Relaxed structures: Sr4Zr3O10

In Sr4Zr3O10, every Sr atom was replaced by Ca or Pb. Each began in the structure of Sr4Zr3O10, and the atoms and the lattice relaxed within its symmetry.

Sr4Zr3O10 (I4/mmm), unstable to distortion according to a learned potential, relaxed in r2SCAN (VASP):
{"group": "I4/mmm", "cell": {"a": 4.145, "c": 29.275}, "sites": [["O", "4c", 0, 0.5, 0], ["O", "4e", 0, 0, 0.0709], ["O", "4e", 0, 0, 0.2137], ["O", "8g", 0, 0.5, 0.1412], ["Sr", "4e", 0, 0, 0.2958], ["Sr", "4e", 0, 0, 0.4302], ["Zr", "2a", 0, 0, 0], ["Zr", "4e", 0, 0, 0.1428]]}

Ca4Zr3O10 (I4/mmm), held on the lattice of Sr4Zr3O10, relaxed in r2SCAN (VASP):
{"group": "I4/mmm", "cell": {"a": 4.145, "c": 29.275}, "sites": [["Ca", "4e", 0, 0, 0.2939], ["Ca", "4e", 0, 0, 0.4298], ["O", "4c", 0, 0.5, 0], ["O", "4e", 0, 0, 0.0719], ["O", "4e", 0, 0, 0.2167], ["O", "8g", 0, 0.5, 0.1444], ["Zr", "2a", 0, 0, 0], ["Zr", "4e", 0, 0, 0.1455]]}

Ca4Zr3O10 (I4/mmm), held on the lattice of Sr4Zr3O10, relaxed in PBEsol (VASP):
{"group": "I4/mmm", "cell": {"a": 4.129, "c": 29.099}, "sites": [["Ca", "4e", 0, 0, 0.2939], ["Ca", "4e", 0, 0, 0.4298], ["O", "4c", 0, 0.5, 0], ["O", "4e", 0, 0, 0.0721], ["O", "4e", 0, 0, 0.2172], ["O", "8g", 0, 0.5, 0.1447], ["Zr", "2a", 0, 0, 0], ["Zr", "4e", 0, 0, 0.1458]]}
